Relaxed structures: Ga4Al3Sb7

In Ga4Al3Sb7, one Ga atom in 12 (site 3 of 4) was replaced by Mg, Si or Ge. All runs used one cell of 42 atoms, in which the atoms and the lattice relaxed.

Ga4Al3Sb7 (Cm), relaxed in r2SCAN:
{"group": "Cm", "cell": {"a": 7.534, "b": 4.349, "c": 24.986, "beta": 95.76}, "sites": [["Al", "2a", 0.0712, 0.5, 0.7139], ["Al", "2a", 0.2859, 0, 0.8577], ["Al", "2a", 0.4286, 0, 0.2859], ["Ga", "2a", 0.0002, 0, 0.0006], ["Ga", "2a", 0.1429, 0, 0.4287], ["Ga", "2a", 0.2142, 0.5, 0.1426], ["Ga", "2a", 0.3569, 0.5, 0.5707], ["Sb", "2a", 0.0355, 0.5, 0.6064], ["Sb", "2a", 0.1072, 0, 0.3217], ["Sb", "2a", 0.1787, 0.5, 0.0359], ["Sb", "2a", 0.25, 0, 0.75], ["Sb", "2a", 0.3214, 0.5, 0.4641], ["Sb", "2a", 0.3928, 0, 0.1783], ["Sb", "2a", 0.4646, 0.5, 0.8936]]}

Mg substituting for Ga (site 3 of 4) in Ga4Al3Sb7 (Cm), 1 in 12, relaxed in r2SCAN:
42
Lattice="6.5422 -3.7776 -0.0108 -6.5422 -3.7776 -0.0108 0 2.4472 -24.884" pbc="T T T"
Sb 0.002 -5.1 -22.259
Sb -2.181 -1.318 -22.236
Sb 2.178 -1.322 -22.248
Al -2.181 -3.845 -21.377
Al 2.179 -3.841 -21.362
Al 0.002 -0.063 -21.351
Sb -2.181 -3.837 -18.704
Sb 2.18 -3.834 -18.684
Sb 0.001 -0.057 -18.673
Al -4.354 -2.582 -17.794
Al -0.007 -2.582 -17.794
Al 4.361 -2.574 -17.791
Sb -4.343 -2.581 -15.125
Sb -0.019 -2.581 -15.125
Sb 4.361 -2.549 -15.119
Ga 0.03 -5.11 -14.229
Ga -2.181 -1.287 -14.218
Ga 2.151 -1.332 -14.218
Sb 0.058 -5.1 -11.598
Sb 2.123 -1.323 -11.587
Sb -2.181 -1.214 -11.583
Ga 2.177 -3.814 -10.731
Ga 0.003 -0.036 -10.72
Mg -2.181 -3.814 -10.628
Sb 2.179 -3.788 -8.036
Sb 0.002 -0.01 -8.025
Sb -2.181 -3.782 -7.869
Al -4.371 -2.526 -7.102
Al 0.009 -2.526 -7.102
Al 4.361 -2.541 -7.112
Sb -4.377 -2.513 -4.415
Sb 0.015 -2.513 -4.415
Sb 4.361 -2.537 -4.422
Ga -0.009 -5.039 -3.553
Ga -2.181 -1.275 -3.544
Ga 2.19 -1.262 -3.542
Sb -0.006 -5.031 -0.895
Sb -2.181 -1.259 -0.885
Sb 2.187 -1.253 -0.884
Ga -2.181 -3.776 -0.012
Ga 2.179 -3.778 -0.028
Ga 0.002 -0.001 -0.017

Mg substituting for Ga (site 3 of 4) in Ga4Al3Sb7 (Cm), 1 in 12, relaxed in PBEsol:
42
Lattice="6.518 -3.7643 -0.0103 -6.518 -3.7643 -0.0103 0 2.4415 -24.7903" pbc="T T T"
Sb 0.003 -5.08 -22.178
Sb -2.173 -1.311 -22.153
Sb 2.17 -1.316 -22.168
Al -2.173 -3.83 -21.298
Al 2.17 -3.825 -21.28
Al 0.002 -0.06 -21.27
Sb -2.173 -3.819 -18.635
Sb 2.172 -3.816 -18.611
Sb 0.001 -0.051 -18.601
Al -4.337 -2.568 -17.724
Al -0.008 -2.568 -17.724
Al 4.345 -2.558 -17.722
Sb -4.326 -2.568 -15.064
Sb -0.02 -2.568 -15.064
Sb 4.345 -2.535 -15.059
Ga 0.03 -5.087 -14.175
Ga -2.173 -1.276 -14.164
Ga 2.143 -1.322 -14.165
Sb 0.056 -5.08 -11.552
Sb 2.117 -1.316 -11.542
Sb -2.173 -1.21 -11.538
Ga 2.169 -3.798 -10.695
Ga 0.004 -0.033 -10.684
Mg -2.173 -3.797 -10.577
Sb 2.171 -3.776 -8.012
Sb 0.002 -0.012 -8.002
Sb -2.173 -3.771 -7.827
Al -4.36 -2.515 -7.073
Al 0.014 -2.515 -7.073
Al 4.345 -2.539 -7.084
Sb -4.362 -2.506 -4.396
Sb 0.016 -2.506 -4.396
Sb 4.345 -2.532 -4.404
Ga -0.011 -5.022 -3.54
Ga -2.173 -1.273 -3.532
Ga 2.184 -1.258 -3.53
Sb -0.007 -5.015 -0.892
Sb -2.173 -1.258 -0.883
Sb 2.18 -1.251 -0.882
Ga -2.173 -3.764 -0.011
Ga 2.171 -3.767 -0.031
Ga 0.002 -0.003 -0.021

Si substituting for Ga (site 3 of 4) in Ga4Al3Sb7 (Cm), 1 in 12, relaxed in r2SCAN:
42
Lattice="6.5592 -3.7777 -0.0015 -6.5592 -3.7777 -0.0015 0 2.5088 -24.769" pbc="T T T"
Sb 0 -5.044 -22.138
Sb -2.186 -1.266 -22.138
Sb 2.186 -1.266 -22.137
Al -2.186 -3.787 -21.256
Al 2.187 -3.787 -21.257
Al -0.001 -0.009 -21.256
Sb -2.186 -3.788 -18.571
Sb 2.187 -3.787 -18.574
Sb -0.001 -0.009 -18.572
Al -4.374 -2.53 -17.686
Al 0.002 -2.53 -17.686
Al 4.373 -2.531 -17.681
Sb -4.38 -2.524 -15.004
Sb 0.007 -2.524 -15.004
Sb 4.373 -2.535 -14.997
Ga -0.011 -5.04 -14.159
Ga -2.186 -1.289 -14.16
Ga 2.197 -1.262 -14.157
Sb 0.003 -5.032 -11.487
Sb -2.186 -1.276 -11.487
Sb 2.183 -1.254 -11.485
Si -2.186 -3.787 -10.646
Ga 2.19 -3.785 -10.592
Ga -0.003 -0.008 -10.59
Sb -2.186 -3.773 -8.004
Sb 2.186 -3.776 -7.949
Sb 0 0.002 -7.947
Al -4.375 -2.517 -7.078
Al 0.003 -2.517 -7.078
Al 4.373 -2.52 -7.079
Sb -4.362 -2.522 -4.412
Sb -0.011 -2.522 -4.412
Sb 4.373 -2.504 -4.413
Ga 0.005 -5.04 -3.541
Ga -2.186 -1.254 -3.539
Ga 2.181 -1.263 -3.539
Sb 0.002 -5.035 -0.891
Sb -2.186 -1.255 -0.889
Sb 2.184 -1.257 -0.889
Ga -2.186 -3.778 -0.036
Ga 2.187 -3.777 -0.033
Ga 0 0.001 -0.031

Si substituting for Ga (site 3 of 4) in Ga4Al3Sb7 (Cm), 1 in 12, relaxed in PBEsol:
42
Lattice="6.5385 -3.7615 -0.003 -6.5385 -3.7615 -0.003 0 2.4882 -24.6889" pbc="T T T"
Sb 0 -5.03 -22.073
Sb -2.18 -1.268 -22.072
Sb 2.18 -1.268 -22.07
Al -2.18 -3.78 -21.189
Al 2.181 -3.78 -21.193
Al -0.001 -0.019 -21.19
Sb -2.18 -3.78 -18.512
Sb 2.181 -3.779 -18.518
Sb -0.002 -0.017 -18.515
Al -4.362 -2.528 -17.631
Al 0.003 -2.528 -17.631
Al 4.359 -2.531 -17.625
Sb -4.368 -2.518 -14.958
Sb 0.009 -2.518 -14.958
Sb 4.359 -2.533 -14.95
Ga -0.013 -5.024 -14.116
Ga -2.18 -1.294 -14.117
Ga 2.192 -1.263 -14.113
Sb -0.001 -5.009 -11.454
Sb -2.18 -1.28 -11.454
Sb 2.18 -1.248 -11.451
Si -2.18 -3.776 -10.61
Ga 2.184 -3.774 -10.558
Ga -0.004 -0.012 -10.555
Sb -2.18 -3.757 -7.982
Sb 2.179 -3.762 -7.924
Sb 0 0 -7.922
Al -4.361 -2.509 -7.051
Al 0.002 -2.509 -7.051
Al 4.359 -2.51 -7.054
Sb -4.346 -2.512 -4.394
Sb -0.013 -2.512 -4.394
Sb 4.359 -2.492 -4.396
Ga 0.007 -5.022 -3.53
Ga 2.173 -1.26 -3.527
Ga -2.18 -1.249 -3.526
Sb 0.003 -5.012 -0.89
Sb 2.177 -1.251 -0.887
Sb -2.18 -1.248 -0.886
Ga -2.18 -3.762 -0.041
Ga 2.18 -3.761 -0.036
Ga 0 0.001 -0.033

Ge substituting for Ga (site 3 of 4) in Ga4Al3Sb7 (Cm), 1 in 12, relaxed in r2SCAN:
42
Lattice="6.559 -3.7857 -0.0008 -6.559 -3.7857 -0.0008 0 2.5186 -24.7934" pbc="T T T"
Sb 0.001 -5.052 -22.159
Sb -2.186 -1.265 -22.158
Sb 2.186 -1.267 -22.158
Al -2.186 -3.79 -21.282
Al 2.187 -3.79 -21.277
Al 0 -0.005 -21.277
Sb -2.186 -3.791 -18.599
Sb 2.186 -3.791 -18.594
Sb 0 -0.005 -18.593
Al -4.372 -2.53 -17.709
Al -0.001 -2.53 -17.709
Al 4.373 -2.527 -17.709
Sb -4.373 -2.528 -15.028
Sb 0 -2.528 -15.028
Sb 4.373 -2.528 -15.028
Ga -0.002 -5.051 -14.185
Ga -2.186 -1.27 -14.185
Ga 2.189 -1.265 -14.184
Sb 0.044 -5.074 -11.516
Sb 2.143 -1.288 -11.516
Sb -2.186 -1.215 -11.517
Ge -2.186 -3.788 -10.659
Ga 2.187 -3.789 -10.602
Ga 0 -0.003 -10.602
Sb -2.186 -3.784 -7.955
Sb 2.186 -3.786 -7.956
Sb 0 0 -7.955
Al -4.38 -2.52 -7.072
Al 0.008 -2.52 -7.072
Al 4.373 -2.532 -7.073
Sb -4.367 -2.526 -4.404
Sb -0.006 -2.526 -4.404
Sb 4.373 -2.517 -4.405
Ga 0.002 -5.049 -3.534
Ga -2.186 -1.259 -3.533
Ga 2.184 -1.263 -3.533
Sb 0.001 -5.048 -0.883
Sb -2.186 -1.26 -0.883
Sb 2.186 -1.262 -0.883
Ga -2.186 -3.785 -0.03
Ga 2.186 -3.786 -0.029
Ga 0 0 -0.029

Ge substituting for Ga (site 3 of 4) in Ga4Al3Sb7 (Cm), 1 in 12, relaxed in PBEsol:
42
Lattice="6.5362 -3.7713 -0.0013 -6.5362 -3.7713 -0.0013 0 2.506 -24.7084" pbc="T T T"
Sb 0.001 -5.036 -22.087
Sb -2.179 -1.262 -22.086
Sb 2.178 -1.264 -22.085
Al -2.179 -3.778 -21.211
Al 2.179 -3.779 -21.206
Al 0 -0.008 -21.205
Sb -2.179 -3.779 -18.537
Sb 2.179 -3.779 -18.532
Sb 0 -0.007 -18.531
Al -4.357 -2.524 -17.649
Al -0.001 -2.524 -17.649
Al 4.357 -2.521 -17.648
Sb -4.359 -2.52 -14.977
Sb 0.002 -2.52 -14.977
Sb 4.357 -2.522 -14.976
Ga -0.004 -5.033 -14.136
Ga -2.179 -1.27 -14.137
Ga 2.182 -1.262 -14.135
Sb 0.043 -5.055 -11.479
Sb 2.136 -1.283 -11.477
Sb -2.179 -1.213 -11.479
Ge -2.179 -3.775 -10.624
Ga 2.18 -3.776 -10.565
Ga -0.001 -0.005 -10.564
Sb -2.179 -3.769 -7.93
Sb 2.179 -3.772 -7.928
Sb 0 -0.001 -7.927
Al -4.365 -2.511 -7.045
Al 0.007 -2.511 -7.045
Al 4.357 -2.522 -7.047
Sb -4.351 -2.517 -4.386
Sb -0.007 -2.517 -4.386
Sb 4.357 -2.507 -4.387
Ga 0.003 -5.031 -3.522
Ga -2.179 -1.254 -3.521
Ga 2.176 -1.259 -3.521
Sb 0.001 -5.029 -0.881
Sb -2.179 -1.255 -0.881
Sb 2.178 -1.257 -0.88
Ga -2.179 -3.771 -0.034
Ga 2.178 -3.772 -0.032
Ga 0 0 -0.03
